Computed properties of Pb6SiGeO2 (P4/mmm)

Pb6SiGeO2 was modelled from Ca3GeO (Pm-3m) by making a 1 + 1 superlattice of Ge and Si (001) planes, then replacing Ca by Pb.

We optimised the atoms and lattice with plane-wave PBEsol in our DFT code, keeping the symmetry. For comparison we relaxed it with the hybrid HSE06 (our DFT code), the machine-learned potential SevenNet-l3i5 and r2SCAN (VASP).

Computing times, on virtual CPUs of a shared AMD EPYC server
Method | k-points | One run
PBEsol (our DFT code) | 7×7×4 | 43 s on 1 CPU
r2SCAN (VASP) | 7×7×4 | not given
HISS (our DFT code) | 7×7×4 | 54 s on 8 CPUs
HSE06 (our DFT code) | 7×7×4 | 53 s on 8 CPUs
SevenNet-l3i5 | n/a | under 1 s on 1 CPU
One run is the wall time to compute the 10-atom cell from scratch, at fixed geometry with those k-points, plus any analysis of its bands, orbitals and charges, which differs between methods.

A machine-learned potential finds that this structure, once disturbed, distorts and gains at least 86 meV per atom. HSE06 tends to make a metal's bands too wide and its moments too large, so a GGA is often nearer to measurement. The density of states is a broadened average over interpolated bands, and can be 20% or more from the value at the Fermi level itself.

The crystal is tetragonal (P4/mmm). Its primitive cell in extended XYZ format, in Å:
10
Lattice="4.9236 0 0 0 4.9236 0 0 0 9.8569" pbc="T T T"
O 2.462 2.462 2.456
O 2.462 2.462 7.4
Pb 0 2.462 2.456
Pb 0 2.462 7.401
Pb 2.462 0 2.456
Pb 2.462 0 7.401
Pb 2.462 2.462 0
Pb 2.462 2.462 4.928
Si 0 0 0
Ge 0 0 4.928

At 0 K, PBEsol finds it unstable, with imaginary vibration at the zone centre (down to 62i cm⁻¹).

Property | PBEsol | HSE06 | SevenNet-l3i5 | r2SCAN
Formation energy (eV/atom) | −0.125 | −0.002 | −0.063 | −0.120
Volume per atom (Å³) | 23.89 | 24.38 | 26.36 | 24.60
Bulk modulus (GPa) | 63 | n/a | n/a | n/a
Density of states at E_F (states/eV per atom) | 0.19 | 0.16 | n/a | 0.17
Shear modulus (GPa) | 22 | n/a | n/a | n/a
Debye temperature from elasticity (K) | 177 | n/a | n/a | n/a

It has no band gap in PBEsol. It has none in HISS or HSE06 either. With 9×9×5 k-points in place of 7×7×4, PBEsol gives a density of states at E_F of 0.24 states/eV per atom. LDA in the program VASP disagrees on the formation energy, giving −0.256 eV/atom.